Pd4CuGaP (P4/mmm)

The starting structure is a calculated one, made by putting other elements into a structure from the Materials Project or the Crystallography Open Database and relaxing it with the learned potential PET-OMat.

How was it computed?
r2SCAN: meta-GGA DFT (our DFT code), gave the structure
HSE06: hybrid DFT (our DFT code), relaxed for itself
PBEsol: plane-wave DFT (our DFT code), relaxed for itself

Computing times, on virtual CPUs of a shared AMD EPYC server
Method | k-points | One run
r2SCAN (our DFT code) | 9×9×5 | 33 s on 1 CPU
r2SCAN (VASP) | 9×9×5 | not given
PBEsol (our DFT code) | 9×9×5 | 25 s on 1 CPU
r2SCAN+D3(BJ) (our DFT code) | 9×9×5 | 24 s on 1 CPU
r2SCAN-L (VASP) | 9×9×5 | not given
HSE06 (our DFT code) | 7×7×4 | 65 s on 2 CPUs
One run is the wall time to compute the 7-atom cell from scratch, at fixed geometry with those k-points, plus any analysis of its bands, orbitals and charges, which differs between methods.

The formation energy's elemental references include orthorhombic P. The resistivity is only the part that phonons cause in a perfect, ordered crystal, by the Boltzmann equation with harmonic phonons and no thermal expansion. In tests, half of 74 compounds measured 1.1 to 2 times r2SCAN's value, or 1.2 to 2.1 times PBEsol's, in part from their defects. A quarter measured more, carbides often several times as much, and a few about a third less than was computed. The mean over directions is the inverse of the mean conductivity, and is near a polycrystal's value. HSE06 tends to make a metal's bands too wide and its moments too large, so a GGA is often nearer to measurement. The density of states is a broadened average over interpolated bands, and can be 20% or more from the value at the Fermi level itself.

Where are the atoms?
Tetragonal, P4/mmm (No. 123), with a = 3.923 Å, c = 6.535 Å
P 1b (0, 0, 1/2)
Cu 1a (0, 0, 0)
Ga 1c (1/2, 1/2, 0)
Pd 4i (0, 1/2, 0.279)

What does the calculation predict?
Property | Method and value
Formation energy (eV/atom) | r2SCAN gives −0.491, HSE06 gives −0.624, PBEsol gives −0.512
Volume per atom (Å³) | r2SCAN gives 14.37, HSE06 gives 14.39, PBEsol gives 14.10
Resistivity from phonons at 300 K (mean over directions), in μΩ cm | PBEsol gives 11.7
Bulk modulus (GPa) | PBEsol gives 184
Density of states at E_F (states/eV per atom) | r2SCAN gives 0.43, HSE06 gives 0.36, PBEsol gives 0.42
Shear modulus (GPa) | PBEsol gives 59

It has no band gap in r2SCAN. It has none in HSE06 either.

What is known of its stability?
At 0 K, PBEsol finds no imaginary vibration in a supercell of 126 atoms.